BaSrCd2Sb4 (P4mm)

This crystal was built from BaZnSb2 (P4/nmm) by replacing Zn by Cd, then making a 1 + 1 superlattice of Ba and Sr (001) planes (on the ordered crystal's own axes).

The geometry is from r2SCAN (our DFT code, 500 eV cutoff) under symmetry constraints. Values from PBEsol (our DFT code), the machine-learned potential PET-OMAD-S and the hybrid LC-ωPBE (our DFT code) follow a separate relaxation.

Computing times, on virtual CPUs of a shared AMD EPYC server
Method | k-points | One run
r2SCAN (our DFT code) | 6×6×2 | 61 s on 1 CPU
r2SCAN (VASP) | 6×6×2 | not given
PBEsol (our DFT code) | 6×6×2 | 27 s on 1 CPU
r2SCAN+SOC (our DFT code) | 6×6×2 | 78 s on 2 CPUs
HSE06 (our DFT code) | 5×5×2 | 81 s on 2 CPUs
LC-ωPBE (our DFT code) | 5×5×2 | 93 s on 2 CPUs
PET-OMAD-S | n/a | under 1 s on 1 CPU
One run is the wall time to compute the 8-atom cell from scratch, at fixed geometry with those k-points, plus any analysis of its bands, orbitals and charges, which differs between methods. Semilocal runs correct the energies, forces and stresses of HSE06 (our DFT code) and LC-ωPBE (our DFT code) for a coarse k-mesh, and a single run's time leaves them out.

A machine-learned potential finds that this structure, once disturbed, distorts and gains at least 14 meV per atom. LC-ωPBE is a long-range-corrected hybrid that was made for molecules, and leaves out a solid's screening. A review of the runs doubts the volume per atom from LC-ωPBE (our DFT code), as the cell may not be fully relaxed.

data_BaSrCd2Sb4
_symmetry_space_group_name_H-M 'P4mm'
_symmetry_Int_Tables_number 99
_cell_length_a 4.531
_cell_length_b 4.531
_cell_length_c 12.16
_cell_angle_alpha 90
_cell_angle_beta 90
_cell_angle_gamma 90
loop_
_atom_site_label
_atom_site_fract_x
_atom_site_fract_y
_atom_site_fract_z
Cd1 0 0.5 0.0051
Sb1 0 0.5 0.4906
Sb2 0.5 0.5 0.8522
Sb3 0 0 0.1605
Sr1 0.5 0.5 0.2752
Ba1 0 0 0.7206

Sr has 8 Sb at 3.46 to 3.49 Å.

Property | Method and value
Formation energy (eV/atom) | r2SCAN gives −0.725, PBEsol gives −0.612, PET-OMAD-S gives −0.602
Volume per atom (Å³) | r2SCAN gives 31.20, PBEsol gives 29.46, PET-OMAD-S gives 29.57, LC-ωPBE gives 30.17

It has no band gap in r2SCAN. It has none in HSE06 either. mBJ in the program VASP has no result, as it failed a test of convergence.

At 0 K, PBEsol finds it unstable, with imaginary vibration at the zone centre (down to 73i cm⁻¹).